Computed properties of Pd9MgZn2 (P-3m1)

Pd9MgZn2 was built from Pd3Sn (Pm-3m) by replacing Sn by Zn, then replacing 33.3% of the Zn by Mg in an ordered pattern.

How was it computed?
Structure relaxed by r2SCAN in our DFT code. Relaxed separately: the hybrid HSE06 (our DFT code) and PBEsol (our DFT code).

Computing times, on virtual CPUs of a shared AMD EPYC server
Method | k-points | One run
r2SCAN (our DFT code) | 6×6×5 | 51 s on 1 CPU
r2SCAN (VASP) | 6×6×5 | not given
PBEsol (our DFT code) | 6×6×5 | 31 s on 1 CPU
r2SCAN-L (VASP) | 6×6×5 | not given
r2SCAN+SOC (our DFT code) | 6×6×5 | 87 s on 2 CPUs
HSE06 (our DFT code) | 6×6×5 | 47 s on 8 CPUs
One run is the wall time to compute the 12-atom cell from scratch, at fixed geometry with those k-points, plus any analysis of its bands, orbitals and charges, which differs between methods.

HSE06 tends to make a metal's bands too wide and its moments too large, so a GGA is often nearer to measurement. The density of states is a broadened average over interpolated bands, and can be 20% or more from the value at the Fermi level itself.

Where are the atoms?
The crystal is trigonal (P-3m1). Its primitive cell in extended XYZ format, in Å:
12
Lattice="3.8943 0 3.8943 0 3.8943 3.8943 -3.8861 -3.8861 3.8861" pbc="T T T"
Pd 0 1.947 1.947
Pd 0 1.933 5.856
Pd 0.008 -1.924 5.819
Pd 1.947 0 1.947
Pd 1.933 0 5.856
Pd -1.924 0.008 5.819
Pd -1.924 -1.924 3.886
Pd 1.947 1.947 3.894
Pd 1.933 1.933 7.788
Mg 0 0 0
Zn 0.027 0.027 3.867
Zn -0.019 -0.019 7.807

What does the calculation predict?
Formation energy (eV/atom): r2SCAN gives −0.367, HSE06 gives −0.471, PBEsol gives −0.351
Volume per atom (Å³): r2SCAN gives 14.73, HSE06 gives 14.87, PBEsol gives 14.43
Bulk modulus (GPa): PBEsol gives 173
Density of states within 0.4 eV of E_F (states/eV per atom): r2SCAN gives 0.82, HSE06 gives 0.65, PBEsol gives 0.86
Shear modulus (GPa): PBEsol gives 45
Debye temperature from elasticity (K): PBEsol gives 282

It has no band gap in r2SCAN, and the states at the Fermi level are mainly Pd d. It has none in HSE06 either.

What is known of its stability?
At 0 K, r2SCAN finds no imaginary vibration at the zone centre.